Relaxed structures: HfRh

Superlattices of HfRh and HfRu were built with (001) interfaces. Each has n planes of Rh and then n of Ru, and n was varied. Each stands free: its atoms and lattice relaxed, so the two kinds of layer share one in-plane lattice. The two pure crystals are given unstrained, in the same structure.

HfRh (Pm-3m), relaxed in PBEsol (GPAW):
{"group": "Pm-3m", "cell": {"a": 3.24}, "sites": [["Hf", "1a", 0, 0, 0], ["Rh", "1b", 0.5, 0.5, 0.5]]}

HfRh (Pm-3m), relaxed in LDA (VASP):
{"group": "Pm-3m", "cell": {"a": 3.205}, "sites": [["Hf", "1a", 0, 0, 0], ["Rh", "1b", 0.5, 0.5, 0.5]]}

Hf2RuRh (P4/mmm), 1 + 1 superlattice, relaxed in PBEsol (GPAW):
{"group": "P4/mmm", "cell": {"a": 3.241, "c": 6.379}, "sites": [["Hf", "2g", 0, 0, 0.2492], ["Rh", "1d", 0.5, 0.5, 0.5], ["Ru", "1c", 0.5, 0.5, 0]]}

Hf2RuRh (P4/mmm), 1 + 1 superlattice, relaxed in LDA (VASP):
{"group": "P4/mmm", "cell": {"a": 3.211, "c": 6.31}, "sites": [["Hf", "2g", 0, 0, 0.2494], ["Rh", "1d", 0.5, 0.5, 0.5], ["Ru", "1c", 0.5, 0.5, 0]]}

Hf2RuRh (P4/mmm), 1 + 1 superlattice, relaxed in r2SCAN (VASP):
{"group": "P4/mmm", "cell": {"a": 3.254, "c": 6.391}, "sites": [["Hf", "2g", 0, 0, 0.2497], ["Rh", "1d", 0.5, 0.5, 0.5], ["Ru", "1c", 0.5, 0.5, 0]]}

Hf2RuRh (P4/mmm), 2 + 2 superlattice, relaxed in PBEsol (GPAW):
{"group": "P4/mmm", "cell": {"a": 3.244, "c": 12.74}, "sites": [["Hf", "1a", 0, 0, 0], ["Hf", "1b", 0, 0, 0.5], ["Hf", "2g", 0, 0, 0.2496], ["Rh", "2h", 0.5, 0.5, 0.3758], ["Ru", "2h", 0.5, 0.5, 0.1259]]}

Hf2RuRh (P4/mmm), 2 + 2 superlattice, relaxed in r2SCAN (VASP):
{"group": "P4/mmm", "cell": {"a": 3.258, "c": 12.758}, "sites": [["Hf", "1a", 0, 0, 0], ["Hf", "1b", 0, 0, 0.5], ["Hf", "2g", 0, 0, 0.2503], ["Rh", "2h", 0.5, 0.5, 0.3763], ["Ru", "2h", 0.5, 0.5, 0.1263]]}

Hf2RuRh (P4/mmm), 3 + 3 superlattice, relaxed in PBEsol (GPAW):
{"group": "P4/mmm", "cell": {"a": 3.198, "c": 19.654}, "sites": [["Hf", "2g", 0, 0, 0.0821], ["Hf", "2g", 0, 0, 0.2468], ["Hf", "2g", 0, 0, 0.4156], ["Rh", "1d", 0.5, 0.5, 0.5], ["Rh", "2h", 0.5, 0.5, 0.3298], ["Ru", "1c", 0.5, 0.5, 0], ["Ru", "2h", 0.5, 0.5, 0.1649]]}

Hf2RuRh (P4/mmm), 3 + 3 superlattice, relaxed in r2SCAN (VASP):
{"group": "P4/mmm", "cell": {"a": 3.209, "c": 19.741}, "sites": [["Hf", "2g", 0, 0, 0.0822], ["Hf", "2g", 0, 0, 0.247], ["Hf", "2g", 0, 0, 0.4157], ["Rh", "1d", 0.5, 0.5, 0.5], ["Rh", "2h", 0.5, 0.5, 0.3295], ["Ru", "1c", 0.5, 0.5, 0], ["Ru", "2h", 0.5, 0.5, 0.1649]]}

Hf2RuRh (P4/mmm), 4 + 4 superlattice, relaxed in PBEsol (GPAW):
{"group": "P4/mmm", "cell": {"a": 3.193, "c": 26.306}, "sites": [["Hf", "1a", 0, 0, 0], ["Hf", "1b", 0, 0, 0.5], ["Hf", "2g", 0, 0, 0.123], ["Hf", "2g", 0, 0, 0.2462], ["Hf", "2g", 0, 0, 0.3727], ["Rh", "2h", 0.5, 0.5, 0.3086], ["Rh", "2h", 0.5, 0.5, 0.4353], ["Ru", "2h", 0.5, 0.5, 0.0616], ["Ru", "2h", 0.5, 0.5, 0.185]]}

Hf2RuRh (P4/mmm), 4 + 4 superlattice, relaxed in r2SCAN (VASP):
{"group": "P4/mmm", "cell": {"a": 3.207, "c": 26.379}, "sites": [["Hf", "1a", 0, 0, 0], ["Hf", "1b", 0, 0, 0.5], ["Hf", "2g", 0, 0, 0.123], ["Hf", "2g", 0, 0, 0.2464], ["Hf", "2g", 0, 0, 0.3728], ["Rh", "2h", 0.5, 0.5, 0.3085], ["Rh", "2h", 0.5, 0.5, 0.4346], ["Ru", "2h", 0.5, 0.5, 0.0617], ["Ru", "2h", 0.5, 0.5, 0.1852]]}

HfRu (Pm-3m), relaxed in PBEsol (GPAW):
{"group": "Pm-3m", "cell": {"a": 3.211}, "sites": [["Hf", "1a", 0, 0, 0], ["Ru", "1b", 0.5, 0.5, 0.5]]}
